Cs2SrRuO6 (Fm-3m)

This crystal was built from Rb2SrOsO6 (Fm-3m) by replacing Rb by Cs, then replacing Os by Ru.

How was it computed?
Our DFT code relaxed the cell in r2SCAN, with our DFT code's soft PAW datasets, plane waves to 500 eV, Gaussian smearing of 0.02 eV. A copy was also relaxed with the hybrid HSE06 (our DFT code) and PBEsol (our DFT code).

Computing times, on virtual CPUs of a shared AMD EPYC server
Method | k-points | One run
r2SCAN (our DFT code) | 5×5×5 | 21 s on 1 CPU
r2SCAN (VASP) | 5×5×5 | not given
PBEsol (our DFT code) | 5×5×5 | 16 s on 1 CPU
rSCAN (GPAW) | 5×5×5 | not given
r2SCAN+SOC (VASP) | 5×5×5 | not given
MN15-L (VASP) | 5×5×5 | not given
HSE06 (our DFT code) | 3×3×3 | 32 s on 1 CPU
HSEsol (our DFT code) | 3×3×3 | 35 s on 1 CPU
HSE06 (Quantum ESPRESSO) | 3×3×3 | not given
One run is the wall time to compute the 10-atom cell from scratch, at fixed geometry with those k-points, plus any analysis of its bands, orbitals and charges, which differs between methods. Semilocal runs correct the energies, forces and stresses of HSE06 (our DFT code) and HSEsol (our DFT code) for a coarse k-mesh, and a single run's time leaves them out.

The HSE06 k-mesh is coarse, which can put its gap about 0.1 eV off.

What does the calculation predict?
Property | r2SCAN | HSE06 | PBEsol
Band gap (eV) | 0.61 | 1.47 | 0.43
Formation energy (eV/atom) | −1.583 | −1.264 | −1.529
Volume per atom (Å³) | 16.74 | 16.67 | 16.32
Bulk modulus (GPa) | n/a | n/a | 76

In r2SCAN the gap is nearly direct; the valence edge is mainly O p; the conduction edge is mainly O p and Ru d.

What is known of its stability?
At 0 K, r2SCAN finds no imaginary vibration at the zone centre.

Where are the atoms?
The crystal is cubic (Fm-3m). Its primitive cell in JSON:
{"lattice_angstrom": [[0.0, 4.374, 4.374], [4.374, 0.0, 4.374], [4.374, 4.374, 0.0]], "species": ["O", "O", "O", "O", "O", "O", "Cs", "Cs", "Sr", "Ru"], "fractional": [[0.7124, 0.2876, 0.2876], [0.2876, 0.7124, 0.7124], [0.2876, 0.7124, 0.2876], [0.7124, 0.2876, 0.7124], [0.2876, 0.2876, 0.7124], [0.7124, 0.7124, 0.2876], [0.25, 0.25, 0.25], [0.75, 0.75, 0.75], [0.0, 0.0, 0.0], [0.5, 0.5, 0.5]]}